Relaxed structures: CaTiO3

In CaTiO3, one Ti atom in 8 was replaced by V, Ta or Bi. All runs used one cell of 40 atoms, in which the atoms and the lattice relaxed.

CaTiO3 (Pnma), relaxed in r2SCAN:
{"group": "Pnma", "cell": {"a": 5.451, "b": 7.624, "c": 5.362}, "sites": [["Ca", "4c", 0.042, 0.25, 0.5087], ["O", "4c", 0.019, 0.75, 0.9232], ["O", "8d", 0.21, 0.5403, 0.2906], ["Ti", "4a", 0, 0, 0]]}

CaTiO3 (Pnma), relaxed in r2SCAN+D3(BJ):
{"group": "Pnma", "cell": {"a": 5.433, "b": 7.599, "c": 5.343}, "sites": [["Ca", "4c", 0.0424, 0.25, 0.5088], ["O", "4c", 0.019, 0.75, 0.9225], ["O", "8d", 0.2095, 0.5406, 0.2912], ["Ti", "4a", 0, 0, 0]]}

V substituting for Ti in CaTiO3 (Pnma), 1 in 8, spin-polarized, relaxed in r2SCAN:
{"group": "P-1", "cell": {"a": 7.646, "b": 7.647, "c": 9.295, "alpha": 113.79, "beta": 113.89, "gamma": 90.93}, "sites": [["Ca", "2i", 0.1414, 0.604, 0.7529], ["Ca", "2i", 0.1482, 0.1076, 0.7515], ["Ca", "2i", 0.3441, 0.3866, 0.2463], ["Ca", "2i", 0.3565, 0.9018, 0.2477], ["O", "2i", 0.0185, 0.7295, 0.9612], ["O", "2i", 0.0202, 0.2294, 0.5388], ["O", "2i", 0.0924, 0.0783, 0.2409], ["O", "2i", 0.1742, 0.6551, 0.2506], ["O", "2i", 0.1892, 0.479, 0.4574], ["O", "2i", 0.2296, 0.4404, 0.9575], ["O", "2i", 0.271, 0.0579, 0.0386], ["O", "2i", 0.3084, 0.0211, 0.5375], ["O", "2i", 0.3271, 0.8462, 0.7492], ["O", "2i", 0.405, 0.4253, 0.7485], ["O", "2i", 0.4783, 0.2675, 0.4569], ["O", "2i", 0.4818, 0.7691, 0.0416], ["Ti", "1c", 0, 0.5, 0], ["Ti", "1d", 0.5, 0, 0], ["Ti", "1e", 0.5, 0.5, 0], ["Ti", "2i", 0.2491, 0.7489, 0.4992], ["Ti", "2i", 0.2545, 0.2533, 0.5047], ["V", "1a", 0, 0, 0]]}

V substituting for Ti in CaTiO3 (Pnma), 1 in 8, spin-polarized, relaxed in PBEsol:
{"group": "P-1", "cell": {"a": 7.601, "b": 7.603, "c": 9.264, "alpha": 113.77, "beta": 113.73, "gamma": 91.03}, "sites": [["Ca", "2i", 0.098, 0.141, 0.7513], ["Ca", "2i", 0.1073, 0.6524, 0.7505], ["Ca", "2i", 0.3917, 0.8491, 0.2491], ["Ca", "2i", 0.3999, 0.3565, 0.25], ["O", "2i", 0.0215, 0.8128, 0.542], ["O", "2i", 0.0577, 0.7729, 0.0384], ["O", "2i", 0.0751, 0.5965, 0.2498], ["O", "2i", 0.1509, 0.1676, 0.2459], ["O", "2i", 0.2278, 0.5187, 0.5394], ["O", "2i", 0.2278, 0.0196, 0.962], ["O", "2i", 0.271, 0.4819, 0.0428], ["O", "2i", 0.2715, 0.9791, 0.4582], ["O", "2i", 0.3445, 0.3242, 0.7496], ["O", "2i", 0.4225, 0.9047, 0.7501], ["O", "2i", 0.4392, 0.7287, 0.9582], ["O", "2i", 0.48, 0.6875, 0.46], ["Ti", "1c", 0, 0.5, 0], ["Ti", "1d", 0.5, 0, 0], ["Ti", "1e", 0.5, 0.5, 0], ["Ti", "2i", 0.2492, 0.7506, 0.4997], ["Ti", "2i", 0.2503, 0.2504, 0.5004], ["V", "1a", 0, 0, 0]]}

V substituting for Ti in CaTiO3 (Pnma), 1 in 8, spin-polarized, relaxed in r2SCAN+D3(BJ):
{"group": "P-1", "cell": {"a": 7.62, "b": 7.622, "c": 9.262, "alpha": 113.8, "beta": 113.88, "gamma": 90.94}, "sites": [["Ca", "2i", 0.1417, 0.6035, 0.7529], ["Ca", "2i", 0.1484, 0.1074, 0.7515], ["Ca", "2i", 0.344, 0.3869, 0.2464], ["Ca", "2i", 0.3565, 0.9018, 0.2478], ["O", "2i", 0.0189, 0.7296, 0.9609], ["O", "2i", 0.0203, 0.2288, 0.539], ["O", "2i", 0.0924, 0.0781, 0.2412], ["O", "2i", 0.1746, 0.6554, 0.2506], ["O", "2i", 0.1883, 0.4788, 0.4571], ["O", "2i", 0.2293, 0.4397, 0.9571], ["O", "2i", 0.271, 0.0585, 0.039], ["O", "2i", 0.3093, 0.0212, 0.5379], ["O", "2i", 0.3267, 0.8458, 0.7493], ["O", "2i", 0.4053, 0.4257, 0.7485], ["O", "2i", 0.4784, 0.2681, 0.4566], ["O", "2i", 0.4817, 0.7693, 0.042], ["Ti", "1c", 0, 0.5, 0], ["Ti", "1d", 0.5, 0, 0], ["Ti", "1e", 0.5, 0.5, 0], ["Ti", "2i", 0.2492, 0.7489, 0.4993], ["Ti", "2i", 0.2541, 0.253, 0.5043], ["V", "1a", 0, 0, 0]]}

Ta substituting for Ti in CaTiO3 (Pnma), 1 in 8, spin-polarized, relaxed in r2SCAN:
{"group": "P-1", "cell": {"a": 7.677, "b": 7.679, "c": 9.361, "alpha": 113.71, "beta": 113.78, "gamma": 91.0}, "sites": [["Ca", "2i", 0.1024, 0.6341, 0.7435], ["Ca", "2i", 0.1107, 0.1548, 0.7459], ["Ca", "2i", 0.4008, 0.3561, 0.2561], ["Ca", "2i", 0.4065, 0.8566, 0.2544], ["O", "2i", 0.0193, 0.3086, 0.5387], ["O", "2i", 0.0668, 0.2727, 0.0446], ["O", "2i", 0.0696, 0.0935, 0.2491], ["O", "2i", 0.1526, 0.6741, 0.2491], ["O", "2i", 0.2306, 0.523, 0.9615], ["O", "2i", 0.2308, 0.0193, 0.5391], ["O", "2i", 0.2691, 0.4797, 0.4595], ["O", "2i", 0.2714, 0.9771, 0.0449], ["O", "2i", 0.3467, 0.8283, 0.7507], ["O", "2i", 0.4178, 0.4024, 0.7489], ["O", "2i", 0.4377, 0.2297, 0.9617], ["O", "2i", 0.478, 0.1906, 0.4594], ["Ta", "1a", 0, 0, 0], ["Ti", "1c", 0, 0.5, 0], ["Ti", "1d", 0.5, 0, 0], ["Ti", "1e", 0.5, 0.5, 0], ["Ti", "2i", 0.2505, 0.2523, 0.5013], ["Ti", "2i", 0.2505, 0.7523, 0.4999]]}

Ta substituting for Ti in CaTiO3 (Pnma), 1 in 8, spin-polarized, relaxed in PBEsol:
{"group": "P-1", "cell": {"a": 7.649, "b": 7.651, "c": 9.319, "alpha": 113.68, "beta": 113.74, "gamma": 91.12}, "sites": [["Ca", "2i", 0.1011, 0.6346, 0.7435], ["Ca", "2i", 0.1104, 0.1564, 0.7461], ["Ca", "2i", 0.4015, 0.3547, 0.2562], ["Ca", "2i", 0.4077, 0.8561, 0.2544], ["O", "2i", 0.0199, 0.3097, 0.54], ["O", "2i", 0.0678, 0.274, 0.0462], ["O", "2i", 0.0681, 0.093, 0.2497], ["O", "2i", 0.1532, 0.6757, 0.2492], ["O", "2i", 0.23, 0.5225, 0.9601], ["O", "2i", 0.2312, 0.0201, 0.5405], ["O", "2i", 0.269, 0.4792, 0.4583], ["O", "2i", 0.2725, 0.9776, 0.0464], ["O", "2i", 0.346, 0.8268, 0.7506], ["O", "2i", 0.4194, 0.4031, 0.749], ["O", "2i", 0.437, 0.2291, 0.9605], ["O", "2i", 0.4774, 0.1896, 0.4582], ["Ta", "1a", 0, 0, 0], ["Ti", "1c", 0, 0.5, 0], ["Ti", "1d", 0.5, 0, 0], ["Ti", "1e", 0.5, 0.5, 0], ["Ti", "2i", 0.2505, 0.2523, 0.5012], ["Ti", "2i", 0.2505, 0.7523, 0.4998]]}

Ta substituting for Ti in CaTiO3 (Pnma), 1 in 8, spin-polarized, relaxed in r2SCAN+D3(BJ):
{"group": "P-1", "cell": {"a": 7.651, "b": 7.653, "c": 9.33, "alpha": 113.71, "beta": 113.77, "gamma": 91.01}, "sites": [["Ca", "2i", 0.1022, 0.6344, 0.7436], ["Ca", "2i", 0.1105, 0.1551, 0.7459], ["Ca", "2i", 0.401, 0.3559, 0.2561], ["Ca", "2i", 0.4069, 0.8564, 0.2545], ["O", "2i", 0.0193, 0.3094, 0.539], ["O", "2i", 0.0678, 0.2731, 0.0451], ["O", "2i", 0.069, 0.0933, 0.2492], ["O", "2i", 0.1529, 0.6746, 0.2491], ["O", "2i", 0.2303, 0.0194, 0.5393], ["O", "2i", 0.2305, 0.5236, 0.9612], ["O", "2i", 0.2695, 0.4796, 0.4591], ["O", "2i", 0.2717, 0.9765, 0.0453], ["O", "2i", 0.3464, 0.8281, 0.7507], ["O", "2i", 0.418, 0.4027, 0.7489], ["O", "2i", 0.4369, 0.2296, 0.9615], ["O", "2i", 0.4777, 0.1898, 0.4591], ["Ta", "1a", 0, 0, 0], ["Ti", "1c", 0, 0.5, 0], ["Ti", "1d", 0.5, 0, 0], ["Ti", "1e", 0.5, 0.5, 0], ["Ti", "2i", 0.2504, 0.2521, 0.5011], ["Ti", "2i", 0.2504, 0.7521, 0.4998]]}

Bi substituting for Ti in CaTiO3 (Pnma), 1 in 8, spin-polarized, relaxed in r2SCAN:
40
Lattice="-5.5698 0.0084 -5.426 5.5572 -0.0138 -5.4131 0.0218 -7.6917 5.4158" pbc="T T T"
Ca -0.271 -1.939 -7.945
O 1.207 -3.496 -7.004
O 1.066 -0.262 -7.034
O -1.649 -3.488 -6.595
O 3.73 -0.406 -6.531
O -1.692 -0.294 -6.53
O -0.215 -5.631 -6.04
Ca -2.971 -1.964 -5.453
Ca 2.462 -2 -5.461
Ti 0 -3.879 -5.352
O 0.067 -1.924 -5.082
O 1.573 -4.155 -4.307
O -1.145 -4.147 -3.869
O -1.203 -7.21 -3.707
O 2.957 -1.946 -3.179
O -2.671 -1.947 -3.147
Ca -0.286 -2.006 -2.782
Ca 0.316 -5.709 -2.675
Ti -2.885 -3.809 -2.728
Ti 2.891 -3.824 -2.721
Ti -2.728 -7.661 -2.634
O 2.674 -5.769 -2.274
O -2.963 -5.776 -2.244
O 1.167 -0.479 -1.762
O 1.149 -3.56 -1.56
O -1.571 -3.536 -1.124
O -0.097 -5.772 -0.366
Ti -0.001 -3.82 -0.087
Ti 0.124 -7.678 -0.028
Ca -2.445 -5.715 0.041
Ca 2.995 -5.742 0.04
Bi -0.009 -0.009 -0.011
O 0.222 -2.076 0.616
O 1.619 -7.397 1.065
O -3.782 -7.276 1.127
O 1.654 -4.219 1.164
O -1.128 -7.415 1.637
O -1.204 -4.211 1.574
Ca 0.291 -5.758 2.522
Ti -2.695 -7.631 2.668

Bi substituting for Ti in CaTiO3 (Pnma), 1 in 8, spin-polarized, relaxed in PBEsol (doubtful):
40
Lattice="-5.5502 0.0092 -5.4002 5.5338 -0.0161 -5.3834 0.0258 -7.6602 5.387" pbc="T T T"
Ca -0.277 -1.934 -7.892
O 1.196 -3.477 -6.961
O 1.066 -0.266 -7.004
O -1.643 -3.468 -6.558
O 3.712 -0.412 -6.498
O -1.681 -0.299 -6.495
O -0.228 -5.607 -6.027
Ca -2.963 -1.957 -5.43
Ca 2.442 -1.994 -5.435
Ti -0.003 -3.866 -5.33
O 0.068 -1.918 -5.051
O 1.572 -4.144 -4.283
O -1.144 -4.133 -3.842
O -1.196 -7.157 -3.682
O 2.954 -1.934 -3.172
O -2.662 -1.935 -3.137
Ca -0.299 -2.001 -2.769
Ca 0.323 -5.68 -2.658
Ti -2.869 -3.803 -2.711
Ti 2.874 -3.813 -2.71
Ti -2.718 -7.635 -2.63
O 2.662 -5.744 -2.259
O -2.958 -5.748 -2.225
O 1.163 -0.495 -1.754
O 1.148 -3.539 -1.559
O -1.568 -3.515 -1.12
O -0.093 -5.747 -0.371
Ti 0.002 -3.802 -0.08
Ti 0.115 -7.648 -0.022
Ca -2.424 -5.691 0.04
Ca 2.984 -5.718 0.038
Bi -0.011 -0.01 -0.009
O 0.237 -2.07 0.633
O 1.622 -7.363 1.063
O -3.756 -7.235 1.111
O 1.648 -4.209 1.154
O -1.114 -7.385 1.619
O -1.193 -4.2 1.56
Ca 0.294 -5.738 2.5
Ti -2.696 -7.61 2.654

Bi substituting for Ti in CaTiO3 (Pnma), 1 in 8, spin-polarized, relaxed in r2SCAN+D3(BJ):
40
Lattice="-5.5454 0.0076 -5.4044 5.5309 -0.0133 -5.3896 0.0218 -7.6653 5.393" pbc="T T T"
Ca -0.27 -1.936 -7.912
O 1.195 -3.486 -6.97
O 1.064 -0.262 -7.011
O -1.64 -3.475 -6.563
O 3.711 -0.404 -6.499
O -1.682 -0.292 -6.501
O -0.217 -5.614 -6.019
Ca -2.956 -1.957 -5.431
Ca 2.447 -1.994 -5.439
Ti -0.004 -3.865 -5.342
O 0.063 -1.917 -5.06
O 1.569 -4.14 -4.286
O -1.146 -4.134 -3.848
O -1.196 -7.175 -3.691
O 2.947 -1.932 -3.168
O -2.666 -1.935 -3.133
Ca -0.287 -2.002 -2.768
Ca 0.312 -5.687 -2.665
Ti -2.862 -3.81 -2.713
Ti 2.867 -3.819 -2.708
Ti -2.721 -7.646 -2.636
O 2.665 -5.745 -2.264
O -2.951 -5.751 -2.234
O 1.157 -0.478 -1.756
O 1.148 -3.54 -1.558
O -1.567 -3.522 -1.121
O -0.092 -5.751 -0.367
Ti 0.003 -3.807 -0.075
Ti 0.109 -7.653 -0.026
Ca -2.434 -5.694 0.04
Ca 2.977 -5.726 0.039
Bi -0.009 -0.009 -0.009
O 0.225 -2.065 0.618
O 1.617 -7.373 1.063
O -3.764 -7.242 1.118
O 1.645 -4.204 1.155
O -1.119 -7.393 1.625
O -1.193 -4.193 1.564
Ca 0.288 -5.742 2.511
Ti -2.693 -7.62 2.658
